Relaxed structures: Mg2RuIrZn2

In Mg2RuIrZn2, a fraction x of the Mg atoms was replaced by Sc. Every composition used one cell of 12 atoms with 4 of these sites, and the atoms and the lattice relaxed.

Mg2RuIrZn2 (Pm), spin-polarized, relaxed in r2SCAN (VASP):
{"group": "Pm", "cell": {"a": 3.004, "b": 4.328, "c": 6.943, "beta": 102.4}, "sites": [["Ir", "1b", 0.4617, 0.5, 0.9224], ["Mg", "1a", 0.9991, 0, 0.9981], ["Mg", "1b", 0.7996, 0.5, 0.5963], ["Ru", "1a", 0.6676, 0, 0.3385], ["Zn", "1a", 0.3324, 0, 0.6615], ["Zn", "1b", 0.1218, 0.5, 0.2472]]}

Mg2RuIrZn2 (Pm), spin-polarized, relaxed in PBEsol (VASP):
{"group": "Pm", "cell": {"a": 3.009, "b": 4.301, "c": 6.897, "beta": 102.51}, "sites": [["Ir", "1b", 0.4625, 0.5, 0.9239], ["Mg", "1a", 0.9993, 0, 0.9987], ["Mg", "1b", 0.799, 0.5, 0.596], ["Ru", "1a", 0.6674, 0, 0.3375], ["Zn", "1a", 0.3297, 0, 0.6588], ["Zn", "1b", 0.1242, 0.5, 0.2493]]}

Mg3ScRu2Ir2Zn4 (Cm), relaxed in PBEsol (VASP):
{"group": "Cm", "cell": {"a": 6.296, "b": 8.546, "c": 6.767, "beta": 103.46}, "sites": [["Ir", "4b", 0.265, 0.2503, 0.0596], ["Mg", "2a", 0.0026, 0.5, 0.0126], ["Mg", "4b", 0.098, 0.2473, 0.3918], ["Ru", "2a", 0.1684, 0.5, 0.6791], ["Ru", "2a", 0.1697, 0, 0.6747], ["Sc", "2a", 0.0022, 0, 0.0073], ["Zn", "2a", 0.3337, 0.5, 0.3644], ["Zn", "2a", 0.3481, 0, 0.3617], ["Zn", "4b", 0.4337, 0.2477, 0.7346]]}

MgScRuIrZn2 (P1), relaxed in PBEsol (VASP):
12
Lattice="3.1498 0.0083 -4.3269 3.1512 -0.0078 4.3278 -1.576 -6.605 0.0126" pbc="T T T"
Sc 3.154 -2.658 -2.175
Ir 1.612 -0.465 -2.173
Zn 1.52 -4.901 -2.13
Ru 0 -4.396 0.045
Ru 3.151 -4.426 -0.047
Zn 1.632 -2.317 0.025
Zn 4.668 -2.331 0.026
Mg 3.148 -0.043 0.01
Zn 1.633 -4.92 2.132
Mg 3.141 -2.614 2.211
Ir 1.542 -0.434 2.156
Sc 3.151 -0.034 4.309

MgSc3Ru2Ir2Zn4 (Cm), relaxed in PBEsol (VASP):
{"group": "Cm", "cell": {"a": 6.501, "b": 8.615, "c": 6.737, "beta": 104.02}, "sites": [["Ir", "2a", 0.0067, 0.5, 0.0537], ["Ir", "2a", 0.0221, 0, 0.06], ["Mg", "2a", 0.3445, 0.5, 0.386], ["Ru", "4b", 0.4192, 0.247, 0.6773], ["Sc", "2a", 0.3513, 0, 0.3957], ["Sc", "4b", 0.2526, 0.2521, 0.0119], ["Zn", "2a", 0.1752, 0, 0.7322], ["Zn", "2a", 0.1923, 0.5, 0.7354], ["Zn", "4b", 0.0912, 0.2486, 0.3651]]}

Sc2RuIrZn2 (Pm), relaxed in r2SCAN (VASP):
{"group": "Pm", "cell": {"a": 3.347, "b": 4.354, "c": 6.757, "beta": 104.33}, "sites": [["Ir", "1b", 0.469, 0.5, 0.9381], ["Ru", "1a", 0.6645, 0, 0.329], ["Sc", "1a", 0.9942, 0, 0.9889], ["Sc", "1b", 0.8039, 0.5, 0.6079], ["Zn", "1a", 0.3198, 0, 0.6396], ["Zn", "1b", 0.1307, 0.5, 0.2606]]}

Sc2RuIrZn2 (Pm), relaxed in PBEsol (VASP):
{"group": "Pm", "cell": {"a": 3.327, "b": 4.313, "c": 6.703, "beta": 104.36}, "sites": [["Ir", "1b", 0.4689, 0.5, 0.938], ["Ru", "1a", 0.6638, 0, 0.3275], ["Sc", "1a", 0.9941, 0, 0.9886], ["Sc", "1b", 0.804, 0.5, 0.608], ["Zn", "1a", 0.3203, 0, 0.6407], ["Zn", "1b", 0.1311, 0.5, 0.2613]]}
